Computed properties of PNi2GaO6 (R3)

This crystal was modelled from SbNi2GaO6 (R3) by replacing Sb by P.

How was it computed?
r2SCAN: meta-GGA DFT (our DFT code), gave the structure
G0W0@r2SCAN: many-body GW (VASP), at the r2SCAN geometry
PBEsol: plane-wave DFT (our DFT code), relaxed for itself

Computing times, on virtual CPUs of a shared AMD EPYC server
Method | k-points | One run
r2SCAN (our DFT code) | 7×7×7 | 2.2 min on 1 CPU
PBEsol (our DFT code) | 7×7×7 | 83 s on 1 CPU
r2SCAN (our DFT code, second run) | 7×7×7 | 69 s on 1 CPU
HSE06 (our DFT code) | 3×3×3 | 67 s on 1 CPU
G0W0@r2SCAN (VASP) | 4×4×4 | not given
evGW0@r2SCAN (VASP) | 3×3×3 | not given
PBEsol+DMFT (w2dynamics) | 8×8×8 | not given
One run is the wall time to compute the 10-atom cell from scratch, at fixed geometry with those k-points, plus any analysis of its bands, orbitals and charges, which differs between methods. Semilocal runs correct the energies, forces and stresses of HSE06 (our DFT code) for a coarse k-mesh, and a single run's time leaves them out. DMFT's k-points and times are for primitive cells, which can have fewer atoms, and one run covers its bands and all the iterations of its loop.

The G0W0@r2SCAN gap is rough, as its basis and k-mesh aren't fully converged. The formation energy's elemental references include orthorhombic P. Bulk PNi2GaO6 was computed with one antiparallel order, which can lower its symmetry. At its relaxed geometry under PBEsol, the parallel order ends about 40 meV per magnetic atom higher, and no other order was tried.

What does the calculation predict?
Property | Method and value
Band gap (eV) | r2SCAN gives 2.31, G0W0@r2SCAN gives 3.60, PBEsol gives 1.07
Formation energy (eV/atom) | r2SCAN gives −1.647, PBEsol gives −1.395
Volume per atom (Å³) | r2SCAN gives 8.95, PBEsol gives 8.92
Bulk modulus (GPa) | r2SCAN gives 210, PBEsol gives 208

In r2SCAN the valence edge is mainly Ni d and O p. The self-consistent evGW0@r2SCAN in the program VASP gives a band gap of 3.99 eV. Dynamical mean-field theory (PBEsol+DMFT in w2dynamics; U = 8.9 eV and J = 0.93 eV on Ni d; a static U of 8 eV on O p and 2 eV on P p) describes the paramagnet at 600 K. Such results depend on U and J, and a gap is typically 0.6 eV off. The paramagnet is an insulator, whose gap is set by a wide band with few states. It has a gap of about 3.6 eV and unscreened d moments of up to 1.9 μB.

What is known of its stability?
At 0 K, PBEsol finds no imaginary vibration at the zone centre.

Where are the atoms?
The crystal is trigonal (R3). Its primitive cell in extended XYZ format, in Å:
10
Lattice="2.4481 1.4134 4.3113 -2.4481 1.4134 4.3113 0 -2.8268 4.3113" pbc="T T T"
O 0.768 -1.147 5.055
O -1.377 -0.091 5.055
O 0.61 1.239 5.055
O -1.013 1.574 7.356
O 1.87 0.09 7.356
O -0.857 -1.664 7.356
Ni 0 0 12.912
Ni 0 0 6.575
Ga 0 0 10.203
P 0 0 3.899